Crystal record: LiCd5O3F5 (R3m)

The starting structure is that of LiMn5O3F5 (R3m), with Mn replaced by Cd.

Structure relaxed by PBEsol in the program Quantum ESPRESSO. Also run on that structure: the hybrid HSE06@PBE (GPAW) and MS2 (VASP). Relaxed separately: the machine-learned potential SevenNet-l3i5+D3(BJ).

Computing times, on virtual CPUs of a shared server
Method | k-points | One run
PBEsol (Quantum ESPRESSO) | 5×5×5 | 3.4 min on 2 CPUs
MS2 (VASP) | 5×5×5 | not given
HSE06@PBE (GPAW) | 3×3×3 | not given
SevenNet-l3i5+D3(BJ) | n/a | 1.2 s on 1 CPU
One run is the wall time to compute the 14-atom cell from scratch, at fixed geometry with those k-points, plus any analysis of its bands, orbitals and charges, which differs between methods.

Property | Method and value
Band gap (eV) | PBEsol gives 0.79, HSE06@PBE gives 2.29, MS2 gives 0.96
Formation energy (eV/atom) | PBEsol gives −1.713, SevenNet-l3i5+D3(BJ) gives −1.767
Volume per atom (Å³) | PBEsol gives 14.90, SevenNet-l3i5+D3(BJ) gives 15.32
Bulk modulus (GPa) | SevenNet-l3i5+D3(BJ) gives 70
Harmonic-mean electron mass (m_e) | PBEsol gives 0.249

In PBEsol the gap is nearly direct; the valence edge is mainly O p.

At 0 K, SevenNet-l3i5+D3(BJ) finds no imaginary vibration at the zone centre.

The crystal is trigonal (R3m). Its primitive cell in extended XYZ format, in Å:
14
Lattice="0 -3.8664 5.3699 3.3484 1.9332 5.3699 -3.3484 1.9332 5.3699" pbc="T T T"
Li 0 0 4.008
O 1.549 -0.894 11.498
O 0 1.788 11.498
O -1.549 -0.894 11.498
F 0 0 5.958
F 1.573 0.908 8.645
F -1.573 0.908 8.645
F 0 -1.816 8.645
F 0 0 14.097
Cd 0 0 0.289
Cd 1.697 -0.98 7.287
Cd 0 1.96 7.287
Cd 0 0 10.15
Cd -1.697 -0.98 7.287

Li has 4 F at 1.95 to 2.18 Å.